Crystal record: Hf2TiN (Immm)

The starting structure is a calculated one from the Alexandria database (agm003630582).

Method
Structure relaxed by PBEsol in our DFT code. Relaxed separately: the hybrid HSE06 (our DFT code), the machine-learned potential PET-OMat-S and r2SCAN (our DFT code).

Computing times, on virtual CPUs of a shared AMD EPYC server
Method | k-points | One run
PBEsol (our DFT code) | 12×12×12 | 49 s on 1 CPU
r2SCAN (our DFT code) | 12×12×12 | 49 s on 1 CPU
MN15-L (VASP) | 12×12×12 | not given
HSE06 (our DFT code) | 10×10×10 | 43 s on 8 CPUs
RPA@r2SCAN (VASP) | n/a | not given
PET-OMat-S | n/a | under 1 s on 1 CPU
PBEsol+DMFT (w2dynamics) | 12×12×12 | not given
One run is the wall time to compute the 4-atom cell from scratch, at fixed geometry with those k-points, plus any analysis of its bands, orbitals and charges, which differs between methods. The RPA's time for a cell covers about twenty starts of its program, on the primitive cell and several k-meshes, which count as one run. DMFT's k-points and times are for primitive cells, which can have fewer atoms, and one run covers its bands and all the iterations of its loop.

HSE06 tends to make a metal's bands too wide and its moments too large, so a GGA is often nearer to measurement. The density of states is a broadened average over interpolated bands, and can be 20% or more from the value at the Fermi level itself.

Properties
Formation energy (eV/atom): PBEsol gives −1.019, HSE06 gives −0.986, PET-OMat-S gives −0.942, r2SCAN gives −1.028
Volume per atom (Å³): PBEsol gives 15.89, HSE06 gives 16.19, PET-OMat-S gives 16.35, r2SCAN gives 16.22
Bulk modulus (GPa): PBEsol gives 165, PET-OMat-S gives 141, r2SCAN gives 166
Density of states at E_F (states/eV per atom): PBEsol gives 0.60, HSE06 gives 0.34, r2SCAN gives 0.50
Shear modulus (GPa): PBEsol gives 85, PET-OMat-S gives 70, r2SCAN gives 90
Debye temperature from elasticity (K): PBEsol gives 368, PET-OMat-S gives 335, r2SCAN gives 379

It has no band gap in PBEsol, and the states at the Fermi level are mainly Hf d and Ti d. It has none in HSE06 either. Dynamical mean-field theory (PBEsol+DMFT in w2dynamics; U = 4.6 eV and J = 0.57 eV on Ti d; a static U of 6 eV on N p) describes the paramagnet at 600 K. Such results depend on U and J, and some true Mott insulators stay metals. The paramagnet is a Fermi liquid. It has a mass enhancement of 1.1 and no large unscreened d moment.

Stability
At 0 K, PBEsol finds no imaginary vibration at the zone centre. The RPA's numerical error is about 5 meV per atom in a crystal with a clear gap and 15 in one without, or at times three times that, so it doesn't resolve smaller differences. In RPA@r2SCAN (VASP), at the PBEsol geometry and so with some strain energy, this crystal's formation energy from the elements is −0.919 eV/atom.

Structure
data_Hf2TiN
_symmetry_space_group_name_H-M 'Immm'
_symmetry_Int_Tables_number 71
_cell_length_a 3.238
_cell_length_b 4.075
_cell_length_c 9.632
_cell_angle_alpha 90
_cell_angle_beta 90
_cell_angle_gamma 90
loop_
_atom_site_label
_atom_site_fract_x
_atom_site_fract_y
_atom_site_fract_z
N1 0 0.5 0
Ti1 0 0 0
Hf1 0 0 0.3441